Relaxed structures: CuInSe2

A uniaxial stress strained CuInSe2 along [001]. Positive strain is tensile. The atoms and the rest of the lattice relaxed, so that the only stress is the imposed one.

CuInSe2 (P-4m2), relaxed in PBE (our DFT code):
{"group": "P-4m2", "cell": {"a": 4.174, "c": 5.838}, "sites": [["Cu", "1a", 0, 0, 0], ["In", "1c", 0.5, 0.5, 0.5], ["Se", "2g", 0, 0.5, 0.7814]]}

CuInSe2 (P-4m2), relaxed in PBE+D3(BJ) (GPAW):
{"group": "P-4m2", "cell": {"a": 4.117, "c": 5.762}, "sites": [["Cu", "1a", 0, 0, 0], ["In", "1c", 0.5, 0.5, 0.5], ["Se", "2g", 0, 0.5, 0.781]]}

CuInSe2 (P-4m2), relaxed in optB88-vdW (SIESTA):
{"group": "P-4m2", "cell": {"a": 4.229, "c": 5.848}, "sites": [["Cu", "1a", 0, 0, 0], ["In", "1c", 0.5, 0.5, 0.5], ["Se", "2g", 0, 0.5, 0.7793]]}

CuInSe2 (P-4m2), +1% uniaxial strain along [001], relaxed in PBE (our DFT code):
{"group": "P-4m2", "cell": {"a": 4.159, "c": 5.892}, "sites": [["Cu", "1a", 0, 0, 0], ["In", "1c", 0.5, 0.5, 0.5], ["Se", "2g", 0, 0.5, 0.7808]]}

CuInSe2 (P-4m2), +1% uniaxial strain along [001], relaxed in optB88-vdW (SIESTA):
{"group": "P-4m2", "cell": {"a": 4.212, "c": 5.907}, "sites": [["Cu", "1a", 0, 0, 0], ["In", "1c", 0.5, 0.5, 0.5], ["Se", "2g", 0, 0.5, 0.7787]]}

CuInSe2 (P-4m2), +2% uniaxial strain along [001], relaxed in PBE (our DFT code):
{"group": "P-4m2", "cell": {"a": 4.144, "c": 5.951}, "sites": [["Cu", "1a", 0, 0, 0], ["In", "1c", 0.5, 0.5, 0.5], ["Se", "2g", 0, 0.5, 0.7801]]}

CuInSe2 (P-4m2), +2% uniaxial strain along [001], relaxed in optB88-vdW (SIESTA):
{"group": "P-4m2", "cell": {"a": 4.196, "c": 5.965}, "sites": [["Cu", "1a", 0, 0, 0], ["In", "1c", 0.5, 0.5, 0.5], ["Se", "2g", 0, 0.5, 0.778]]}

CuInSe2 (P-4m2), +3% uniaxial strain along [001], relaxed in PBE (our DFT code):
{"group": "P-4m2", "cell": {"a": 4.129, "c": 6.009}, "sites": [["Cu", "1a", 0, 0, 0], ["In", "1c", 0.5, 0.5, 0.5], ["Se", "2g", 0, 0.5, 0.7795]]}

CuInSe2 (P-4m2), +3% uniaxial strain along [001], relaxed in PBE+D3(BJ) (GPAW):
{"group": "P-4m2", "cell": {"a": 4.069, "c": 5.934}, "sites": [["Cu", "1a", 0, 0, 0], ["In", "1c", 0.5, 0.5, 0.5], ["Se", "2g", 0, 0.5, 0.7792]]}

CuInSe2 (P-4m2), +3% uniaxial strain along [001], relaxed in r2SCAN (VASP):
{"group": "P-4m2", "cell": {"a": 4.079, "c": 5.951}, "sites": [["Cu", "1a", 0, 0, 0], ["In", "1c", 0.5, 0.5, 0.5], ["Se", "2g", 0, 0.5, 0.7775]]}

CuInSe2 (P-4m2), +3% uniaxial strain along [001], relaxed in optB88-vdW (SIESTA):
{"group": "P-4m2", "cell": {"a": 4.18, "c": 6.024}, "sites": [["Cu", "1a", 0, 0, 0], ["In", "1c", 0.5, 0.5, 0.5], ["Se", "2g", 0, 0.5, 0.7773]]}

CuInSe2 (P-4m2), +3% uniaxial strain along [001], other dimensions held, relaxed in PBE (our DFT code):
{"group": "P-4m2", "cell": {"a": 4.175, "c": 6.009}, "sites": [["Cu", "1a", 0, 0, 0], ["In", "1c", 0.5, 0.5, 0.5], ["Se", "2g", 0, 0.5, 0.7793]]}

CuInSe2 (P-4m2), +3% uniaxial strain along [001], other dimensions held, relaxed in optB88-vdW (SIESTA):
{"group": "P-4m2", "cell": {"a": 4.229, "c": 6.024}, "sites": [["Cu", "1a", 0, 0, 0], ["In", "1c", 0.5, 0.5, 0.5], ["Se", "2g", 0, 0.5, 0.7771]]}
